Relaxed structures: InGa2AlSe4

In InGa2AlSe4, every Se atom was replaced by S or Te. Each began in the structure of InGa2AlSe4, and the atoms and the lattice relaxed within its symmetry.

InGa2AlS4 (P3m1), held on the lattice of InGa2AlSe4, relaxed in PBE+D3(BJ) (GPAW):
{"group": "P3m1", "cell": {"a": 3.822, "c": 32.474}, "sites": [["Al", "1a", 0, 0, 0.4709], ["Al", "1b", "1/3", "2/3", 0.2853], ["Ga", "1a", 0, 0, 0.0352], ["Ga", "1a", 0, 0, 0.5484], ["Ga", "1a", 0, 0, 0.9591], ["Ga", "1c", "2/3", "1/3", 0.7967], ["In", "1b", "1/3", "2/3", 0.2028], ["In", "1c", "2/3", "1/3", 0.7156], ["S", "1a", 0, 0, 0.1651], ["S", "1a", 0, 0, 0.3145], ["S", "1a", 0, 0, 0.678], ["S", "1a", 0, 0, 0.8277], ["S", "1b", "1/3", "2/3", 0.442], ["S", "1b", "1/3", "2/3", 0.5794], ["S", "1c", "2/3", "1/3", 0.0659], ["S", "1c", "2/3", "1/3", 0.9283]]}
